Relaxed structures: Ta2Ge

One point defect at a time was put into Ta2Ge: Ge vacancy; N interstitial. The perfect cell has 24 atoms. Its lattice was held, and the atoms relaxed.

Ta2Ge (I4/mcm), relaxed in rVV10 (our DFT code):
{"group": "I4/mcm", "cell": {"a": 6.252, "c": 5.296}, "sites": [["Ge", "4a", 0, 0, 0.25], ["Ta", "8h", 0.1602, 0.3398, 0.5]]}

Ta2Ge (I4/mcm), relaxed in r2SCAN+SOC (our DFT code):
{"group": "I4/mcm", "cell": {"a": 6.197, "c": 5.226}, "sites": [["Ge", "4a", 0, 0, 0.25], ["Ta", "8h", 0.1605, 0.3395, 0.5]]}

A neutral Ge vacancy in Ta2Ge (I4/mcm), 24-atom cell, relaxed in r2SCAN (our DFT code):
{"group": "I422", "cell": {"a": 8.755, "c": 10.478}, "sites": [["Ge", "2b", 0, 0, 0.5], ["Ge", "4c", 0, 0.5, 0], ["Ge", "4d", 0, 0.5, 0.25], ["Ge", "4e", 0, 0, 0.2366], ["Ta", "16k", 0.0899, 0.2457, 0.3728], ["Ta", "16k", 0.0922, 0.2411, 0.8838]]}

A neutral Ge vacancy in Ta2Ge (I4/mcm), 24-atom cell, relaxed in PBEsol (VASP):
{"group": "I422", "cell": {"a": 8.712, "c": 10.444}, "sites": [["Ge", "2b", 0, 0, 0.5], ["Ge", "4c", 0, 0.5, 0], ["Ge", "4d", 0, 0.5, 0.25], ["Ge", "4e", 0, 0, 0.2366], ["Ta", "16k", 0.0902, 0.2459, 0.3727], ["Ta", "16k", 0.0925, 0.2412, 0.8845]]}

A neutral Ge vacancy in Ta2Ge (I4/mcm), 24-atom cell, relaxed in rVV10 (our DFT code):
{"group": "I422", "cell": {"a": 8.842, "c": 10.593}, "sites": [["Ge", "2b", 0, 0, 0.5], ["Ge", "4c", 0, 0.5, 0], ["Ge", "4d", 0, 0.5, 0.25], ["Ge", "4e", 0, 0, 0.235], ["Ta", "16k", 0.0898, 0.2458, 0.3724], ["Ta", "16k", 0.093, 0.2415, 0.8846]]}

A neutral N interstitial in Ta2Ge (I4/mcm), 24-atom cell, relaxed in r2SCAN (our DFT code):
{"group": "I-4m2", "cell": {"a": 8.755, "c": 10.478}, "sites": [["Ge", "8g", 0.2468, 0.2468, 0.5], ["Ge", "8h", 0.2463, 0.2537, 0.75], ["N", "2c", 0, 0.5, 0.25], ["Ta", "8i", 0, 0.1516, 0.3727], ["Ta", "8i", 0, 0.1618, 0.8776], ["Ta", "8i", 0, 0.3293, 0.124], ["Ta", "8i", 0, 0.3418, 0.623]]}

A neutral N interstitial in Ta2Ge (I4/mcm), 24-atom cell, relaxed in PBEsol (VASP):
{"group": "I-4m2", "cell": {"a": 8.712, "c": 10.444}, "sites": [["Ge", "8g", 0.2465, 0.2465, 0.5], ["Ge", "8h", 0.2463, 0.2537, 0.75], ["N", "2c", 0, 0.5, 0.25], ["Ta", "8i", 0, 0.1519, 0.3727], ["Ta", "8i", 0, 0.1616, 0.8775], ["Ta", "8i", 0, 0.3291, 0.1233], ["Ta", "8i", 0, 0.3418, 0.6232]]}

A neutral N interstitial in Ta2Ge (I4/mcm), 24-atom cell, relaxed in rVV10 (our DFT code):
{"group": "I-4m2", "cell": {"a": 8.842, "c": 10.593}, "sites": [["Ge", "8g", 0.2464, 0.2464, 0.5], ["Ge", "8h", 0.2466, 0.2534, 0.75], ["N", "2c", 0, 0.5, 0.25], ["Ta", "8i", 0, 0.1517, 0.3728], ["Ta", "8i", 0, 0.1612, 0.8777], ["Ta", "8i", 0, 0.3297, 0.1227], ["Ta", "8i", 0, 0.3419, 0.6233]]}

A neutral N interstitial in Ta2Ge (I4/mcm), 24-atom cell, relaxed in r2SCAN+SOC (our DFT code):
{"group": "I-4m2", "cell": {"a": 8.764, "c": 10.452}, "sites": [["Ge", "8g", 0.2469, 0.2469, 0.5], ["Ge", "8h", 0.2464, 0.2536, 0.75], ["N", "2c", 0, 0.5, 0.25], ["Ta", "8i", 0, 0.1518, 0.3729], ["Ta", "8i", 0, 0.1616, 0.8774], ["Ta", "8i", 0, 0.3299, 0.1235], ["Ta", "8i", 0, 0.3418, 0.623]]}
